Relaxed structures: NbPd

The outermost plane of Nb on both faces of a (100) film of NbPd was replaced by V, Hf or Ta. The film has 8 atoms in its cell. They relaxed, at the in-plane lattice that an earlier step gave it.

A (100) film of NbPd, about 9 Å thick (on the ordered crystal's own axes), relaxed in PBEsol:
8
Lattice="5.0187 0 0 0 2.8185 0 0 0 19.8005" pbc="T T F"
Nb 3.394 0 6.603
Pd 0.863 1.409 6.55
Nb 2.391 1.409 8.728
Pd 4.966 0 8.773
Pd 1.758 0 11.028
Nb 4.333 1.409 11.072
Nb 3.33 0 13.197
Pd 0.842 1.409 13.25

A (100) film of NbPd, about 9 Å thick (on the ordered crystal's own axes), relaxed in r2SCAN:
8
Lattice="5.0187 0 0 0 2.8185 0 0 0 19.8005" pbc="T T F"
Pd 0.855 1.409 6.507
Nb 3.384 0 6.566
Nb 2.388 1.409 8.71
Pd 4.963 0 8.762
Pd 1.761 0 11.039
Nb 4.336 1.409 11.09
Nb 3.34 0 13.235
Pd 0.85 1.409 13.293

A (100) film of NbPd, about 9 Å thick (on the ordered crystal's own axes), with V for the outermost Nb, spin-polarized, relaxed in PBEsol:
8
Lattice="5.0187 0 0 0 2.8185 0 0 0 19.7093" pbc="T T F"
Pd 0.829 1.409 6.554
V 3.38 0 6.728
Nb 2.375 1.409 8.651
Pd 4.927 0 8.759
Pd 1.797 0 10.95
Nb 4.349 1.409 11.058
V 3.344 0 12.981
Pd 0.876 1.409 13.155

A (100) film of NbPd, about 9 Å thick (on the ordered crystal's own axes), with V for the outermost Nb, spin-polarized, relaxed in r2SCAN (doubtful):
8
Lattice="5.0187 0 0 0 2.8185 0 0 0 19.7093" pbc="T T F"
V 3.544 0 6.534
Pd 1.113 1.409 6.48
Pd 4.963 0 8.691
Nb 2.384 1.409 8.744
Pd 1.761 0 11.018
Nb 4.341 1.409 10.965
V 3.18 0 13.175
Pd 0.593 1.409 13.229

A (100) film of NbPd, about 9 Å thick (on the ordered crystal's own axes), with Hf for the outermost Nb, relaxed in PBEsol:
8
Lattice="5.0187 0 0 0 2.8185 0 0 0 19.7093" pbc="T T F"
Hf 3.468 0 6.469
Pd 0.975 1.409 6.484
Pd 4.989 0 8.7
Nb 2.396 1.409 8.751
Pd 1.735 0 11.009
Nb 4.328 1.409 10.958
Hf 3.256 0 13.24
Pd 0.73 1.409 13.226

A (100) film of NbPd, about 9 Å thick (on the ordered crystal's own axes), with Hf for the outermost Nb, relaxed in r2SCAN:
8
Lattice="5.0187 0 0 0 2.8185 0 0 0 19.7093" pbc="T T F"
Hf 3.466 0 6.423
Pd 0.979 1.409 6.438
Pd 4.984 0 8.678
Nb 2.391 1.409 8.742
Pd 1.74 0 11.032
Nb 4.333 1.409 10.968
Hf 3.258 0 13.286
Pd 0.727 1.409 13.271

A (100) film of NbPd, about 9 Å thick (on the ordered crystal's own axes), with Ta for the outermost Nb, relaxed in PBEsol:
8
Lattice="5.0187 0 0 0 2.8185 0 0 0 19.7093" pbc="T T F"
Pd 0.887 1.409 6.481
Ta 3.414 0 6.579
Pd 4.978 0 8.723
Nb 2.393 1.409 8.696
Pd 1.746 0 10.986
Nb 4.331 1.409 11.013
Ta 3.31 0 13.13
Pd 0.818 1.409 13.228

A (100) film of NbPd, about 9 Å thick (on the ordered crystal's own axes), with Ta for the outermost Nb, relaxed in r2SCAN:
8
Lattice="5.0187 0 0 0 2.8185 0 0 0 19.7093" pbc="T T F"
Pd 0.879 1.409 6.44
Ta 3.405 0 6.547
Pd 4.974 0 8.711
Nb 2.39 1.409 8.678
Pd 1.75 0 10.999
Nb 4.334 1.409 11.031
Ta 3.319 0 13.163
Pd 0.826 1.409 13.269
